Ag2ThAu2Se4 (C2/m)

Ag2ThAu2Se4 was derived from K2ThAu2Te4 (C2/m) by replacing K by Rb, then replacing Te by Se, then replacing Rb by Ag.

Method
r2SCAN: meta-GGA DFT (our DFT code), gave the structure
PBEsol: plane-wave DFT (our DFT code), relaxed for itself
PET-MAD-S 1.6: machine-learned potential, relaxed for itself

Computing times, on virtual CPUs of a shared AMD EPYC server
Method | k-points | One run
r2SCAN (our DFT code) | 7×4×7 | 1.7 min on 1 CPU
r2SCAN (VASP) | 7×4×7 | not given
PBEsol (our DFT code) | 7×4×7 | 63 s on 1 CPU
r2SCAN+SOC (our DFT code) | 7×4×7 | 89 s on 4 CPUs
MGGAC (VASP) | 7×4×7 | not given
HSE06 (our DFT code) | 7×4×7 | 56 s on 8 CPUs
PET-MAD-S 1.6 | n/a | under 1 s on 1 CPU
One run is the wall time to compute the 9-atom cell from scratch, at fixed geometry with those k-points, plus any analysis of its bands, orbitals and charges, which differs between methods.

The cell's proportions changed by 23% as it relaxed. The density of states is a broadened average over interpolated bands, and can be 20% or more from the value at the Fermi level itself.

Structure
data_Ag2ThAu2Se4
_symmetry_space_group_name_H-M 'C2/m'
_symmetry_Int_Tables_number 12
_cell_length_a 14.455
_cell_length_b 4.205
_cell_length_c 7.83
_cell_angle_alpha 90
_cell_angle_beta 119.93
_cell_angle_gamma 90
loop_
_atom_site_label
_atom_site_fract_x
_atom_site_fract_y
_atom_site_fract_z
Ag1 0.1151 0 0.5168
Se1 0.2303 0 0.2865
Se2 0.4883 0 0.2515
Au1 0.7085 0 0.0699
Th1 0 0 0

Properties
Property | Method and value
Formation energy (eV/atom) | r2SCAN gives −0.627, PBEsol gives −0.509, PET-MAD-S 1.6 gives −0.651
Volume per atom (Å³) | r2SCAN gives 22.91, PBEsol gives 21.63, PET-MAD-S 1.6 gives 23.17
Bulk modulus (GPa) | PBEsol gives 64
Density of states at E_F (states/eV per atom) | r2SCAN gives 0.07, PBEsol gives 0.09
Shear modulus (GPa) | PBEsol gives 11
Debye temperature from elasticity (K) | PBEsol gives 129
Highest phonon at Γ (cm⁻¹) | PBEsol gives 182, PET-MAD-S 1.6 gives 186

It has no band gap in r2SCAN, and the states at the Fermi level are mainly Se p and Au d.

Stability
At 0 K, PBEsol finds no imaginary vibration at the zone centre, though PET-MAD-S 1.6 finds it unstable against strain.